Relaxed structures: Mg2TlAl

In Mg2TlAl, every Al atom was replaced by Zn, Ga or Cd. Each began in the structure of Mg2TlAl, and the atoms and the lattice relaxed within its symmetry.

Mg2TlAl (F-43m), unstable to distortion according to a learned potential, relaxed in PBEsol+D3(BJ)-ATM (our DFT code):
{"group": "F-43m", "cell": {"a": 6.967}, "sites": [["Al", "4d", 0.25, 0.25, 0.75], ["Mg", "4a", 0, 0, 0], ["Mg", "4c", 0.25, 0.25, 0.25], ["Tl", "4b", 0, 0, 0.5]]}

Mg2TlAl (F-43m), unstable to distortion according to a learned potential, relaxed in MS2 (VASP):
{"group": "F-43m", "cell": {"a": 7.068}, "sites": [["Al", "4d", 0.25, 0.25, 0.75], ["Mg", "4a", 0, 0, 0], ["Mg", "4c", 0.25, 0.25, 0.25], ["Tl", "4b", 0, 0, 0.5]]}

Mg2TlZn (F-43m), unstable to distortion according to a learned potential, relaxed in PBE (VASP):
{"group": "F-43m", "cell": {"a": 7.107}, "sites": [["Mg", "4a", 0, 0, 0], ["Mg", "4c", 0.25, 0.25, 0.25], ["Tl", "4b", 0, 0, 0.5], ["Zn", "4d", 0.25, 0.25, 0.75]]}

Mg2TlZn (F-43m), unstable to distortion according to a learned potential, relaxed in PBEsol+D3(BJ)-ATM (our DFT code):
{"group": "F-43m", "cell": {"a": 6.843}, "sites": [["Mg", "4a", 0, 0, 0], ["Mg", "4c", 0.25, 0.25, 0.25], ["Tl", "4b", 0, 0, 0.5], ["Zn", "4d", 0.25, 0.25, 0.75]]}

Mg2TlGa (F-43m), unstable to distortion according to a learned potential, relaxed in PBEsol+D3(BJ)-ATM (our DFT code):
{"group": "F-43m", "cell": {"a": 6.978}, "sites": [["Ga", "4d", 0.25, 0.25, 0.75], ["Mg", "4a", 0, 0, 0], ["Mg", "4c", 0.25, 0.25, 0.25], ["Tl", "4b", 0, 0, 0.5]]}

Mg2TlCd (F-43m), unstable to distortion according to a learned potential, relaxed in PBE (VASP):
{"group": "F-43m", "cell": {"a": 7.323}, "sites": [["Cd", "4d", 0.25, 0.25, 0.75], ["Mg", "4a", 0, 0, 0], ["Mg", "4c", 0.25, 0.25, 0.25], ["Tl", "4b", 0, 0, 0.5]]}

Mg2TlCd (F-43m), unstable to distortion according to a learned potential, relaxed in PBEsol+D3(BJ)-ATM (our DFT code):
{"group": "F-43m", "cell": {"a": 7.048}, "sites": [["Cd", "4d", 0.25, 0.25, 0.75], ["Mg", "4a", 0, 0, 0], ["Mg", "4c", 0.25, 0.25, 0.25], ["Tl", "4b", 0, 0, 0.5]]}

Mg2TlCd (F-43m), unstable to distortion according to a learned potential, relaxed in MS2 (VASP):
{"group": "F-43m", "cell": {"a": 7.159}, "sites": [["Cd", "4d", 0.25, 0.25, 0.75], ["Mg", "4a", 0, 0, 0], ["Mg", "4c", 0.25, 0.25, 0.25], ["Tl", "4b", 0, 0, 0.5]]}

Mg2TlZn (F-43m), held on the lattice of Mg2TlAl, relaxed in r2SCAN (our DFT code):
{"group": "F-43m", "cell": {"a": 7.097}, "sites": [["Mg", "4a", 0, 0, 0], ["Mg", "4c", 0.25, 0.25, 0.25], ["Tl", "4b", 0, 0, 0.5], ["Zn", "4d", 0.25, 0.25, 0.75]]}

Mg2TlZn (F-43m), held on the lattice of Mg2TlAl, relaxed in PBE (VASP):
{"group": "F-43m", "cell": {"a": 7.172}, "sites": [["Mg", "4a", 0, 0, 0], ["Mg", "4c", 0.25, 0.25, 0.25], ["Tl", "4b", 0, 0, 0.5], ["Zn", "4d", 0.25, 0.25, 0.75]]}

Mg2TlZn (F-43m), held on the lattice of Mg2TlAl, relaxed in PBEsol+D3(BJ)-ATM (our DFT code):
{"group": "F-43m", "cell": {"a": 6.967}, "sites": [["Mg", "4a", 0, 0, 0], ["Mg", "4c", 0.25, 0.25, 0.25], ["Tl", "4b", 0, 0, 0.5], ["Zn", "4d", 0.25, 0.25, 0.75]]}
